Relaxed structures: NaHZnP2O7

A uniaxial stress strained NaHZnP2O7 along [100]. Positive strain is tensile. The atoms and the rest of the lattice relaxed, so that the only stress is the imposed one.

NaHZnP2O7 (P-1), relaxed in PBE (GPAW):
{"group": "P-1", "cell": {"a": 6.59, "b": 6.626, "c": 6.869, "alpha": 66.24, "beta": 84.3, "gamma": 87.79}, "sites": [["H", "2i", 0.2845, 0.9178, 0.2068], ["Na", "2i", 0.3385, 0.1896, 0.7649], ["O", "2i", 0.0793, 0.4546, 0.7537], ["O", "2i", 0.1212, 0.8344, 0.9094], ["O", "2i", 0.1687, 0.1314, 0.4483], ["O", "2i", 0.2066, 0.7644, 0.2855], ["O", "2i", 0.2902, 0.48, 0.1244], ["O", "2i", 0.4061, 0.1112, 0.1353], ["O", "2i", 0.4634, 0.738, 0.6028], ["P", "2i", 0.1231, 0.6603, 0.1374], ["P", "2i", 0.3576, 0.2332, 0.2838], ["Zn", "2i", 0.1485, 0.7828, 0.6305]]}

NaHZnP2O7 (P-1), -3% uniaxial strain along [100], relaxed in PBE (GPAW):
{"group": "P-1", "cell": {"a": 6.392, "b": 6.729, "c": 6.953, "alpha": 66.13, "beta": 84.67, "gamma": 87.46}, "sites": [["H", "2i", 0.2802, 0.9184, 0.2049], ["Na", "2i", 0.3416, 0.1857, 0.7627], ["O", "2i", 0.0848, 0.4509, 0.7553], ["O", "2i", 0.1183, 0.8323, 0.9103], ["O", "2i", 0.1633, 0.1373, 0.4456], ["O", "2i", 0.2118, 0.7632, 0.281], ["O", "2i", 0.2925, 0.4802, 0.1249], ["O", "2i", 0.4031, 0.114, 0.1357], ["O", "2i", 0.4598, 0.7448, 0.6006], ["P", "2i", 0.1224, 0.6611, 0.1359], ["P", "2i", 0.3562, 0.2338, 0.2822], ["Zn", "2i", 0.1449, 0.7792, 0.6366]]}

NaHZnP2O7 (P-1), -1.5% uniaxial strain along [100], relaxed in PBE (GPAW):
{"group": "P-1", "cell": {"a": 6.49, "b": 6.675, "c": 6.905, "alpha": 66.19, "beta": 84.45, "gamma": 87.62}, "sites": [["H", "2i", 0.2822, 0.9184, 0.2058], ["Na", "2i", 0.3402, 0.1876, 0.764], ["O", "2i", 0.082, 0.4529, 0.7545], ["O", "2i", 0.1198, 0.8336, 0.9097], ["O", "2i", 0.1659, 0.1343, 0.4468], ["O", "2i", 0.2085, 0.7643, 0.2835], ["O", "2i", 0.2917, 0.4805, 0.1248], ["O", "2i", 0.4048, 0.1129, 0.1351], ["O", "2i", 0.4616, 0.7416, 0.6015], ["P", "2i", 0.1227, 0.6609, 0.1367], ["P", "2i", 0.3571, 0.2337, 0.2829], ["Zn", "2i", 0.1464, 0.7816, 0.6329]]}

NaHZnP2O7 (P-1), +1.5% uniaxial strain along [100], relaxed in PBE (GPAW):
{"group": "P-1", "cell": {"a": 6.579, "b": 6.688, "c": 6.847, "alpha": 84.18, "beta": 66.26, "gamma": 87.97}, "sites": [["H", "2i", 0.0831, 0.7137, 0.7918], ["Na", "2i", 0.192, 0.3374, 0.766], ["O", "2i", 0.1093, 0.4073, 0.1364], ["O", "2i", 0.1288, 0.172, 0.4502], ["O", "2i", 0.1646, 0.8769, 0.0905], ["O", "2i", 0.236, 0.7949, 0.7125], ["O", "2i", 0.2659, 0.535, 0.3957], ["O", "2i", 0.4562, 0.0766, 0.7538], ["O", "2i", 0.4794, 0.2889, 0.1241], ["P", "2i", 0.2327, 0.3582, 0.2849], ["P", "2i", 0.3404, 0.8763, 0.8618], ["Zn", "2i", 0.2165, 0.8486, 0.3701]]}

NaHZnP2O7 (P-1), +3% uniaxial strain along [100], relaxed in PBE (GPAW):
{"group": "P-1", "cell": {"a": 6.532, "b": 6.787, "c": 6.843, "alpha": 84.1, "beta": 66.2, "gamma": 88.22}, "sites": [["H", "2i", 0.0854, 0.7114, 0.7898], ["Na", "2i", 0.1946, 0.3357, 0.7672], ["O", "2i", 0.1067, 0.4091, 0.1383], ["O", "2i", 0.1251, 0.1768, 0.4531], ["O", "2i", 0.1639, 0.8752, 0.0895], ["O", "2i", 0.2381, 0.7951, 0.7105], ["O", "2i", 0.2718, 0.5338, 0.3925], ["O", "2i", 0.4581, 0.074, 0.7534], ["O", "2i", 0.4775, 0.2866, 0.1236], ["P", "2i", 0.232, 0.359, 0.2859], ["P", "2i", 0.3418, 0.8755, 0.8608], ["Zn", "2i", 0.2169, 0.8429, 0.3687]]}

NaHZnP2O7 (P-1), +3% uniaxial strain along [100], other dimensions held, relaxed in PBE (GPAW):
{"group": "P-1", "cell": {"a": 6.626, "b": 6.787, "c": 6.874, "alpha": 84.14, "beta": 66.21, "gamma": 87.73}, "sites": [["H", "2i", 0.0927, 0.7151, 0.7887], ["Na", "2i", 0.1838, 0.3304, 0.7712], ["O", "2i", 0.1036, 0.4047, 0.1395], ["O", "2i", 0.1221, 0.1751, 0.4544], ["O", "2i", 0.1725, 0.8759, 0.0861], ["O", "2i", 0.2429, 0.7947, 0.7104], ["O", "2i", 0.2623, 0.5328, 0.3943], ["O", "2i", 0.4599, 0.074, 0.7506], ["O", "2i", 0.4713, 0.2855, 0.1282], ["P", "2i", 0.226, 0.3571, 0.2879], ["P", "2i", 0.3478, 0.8755, 0.8582], ["Zn", "2i", 0.2183, 0.843, 0.3675]]}
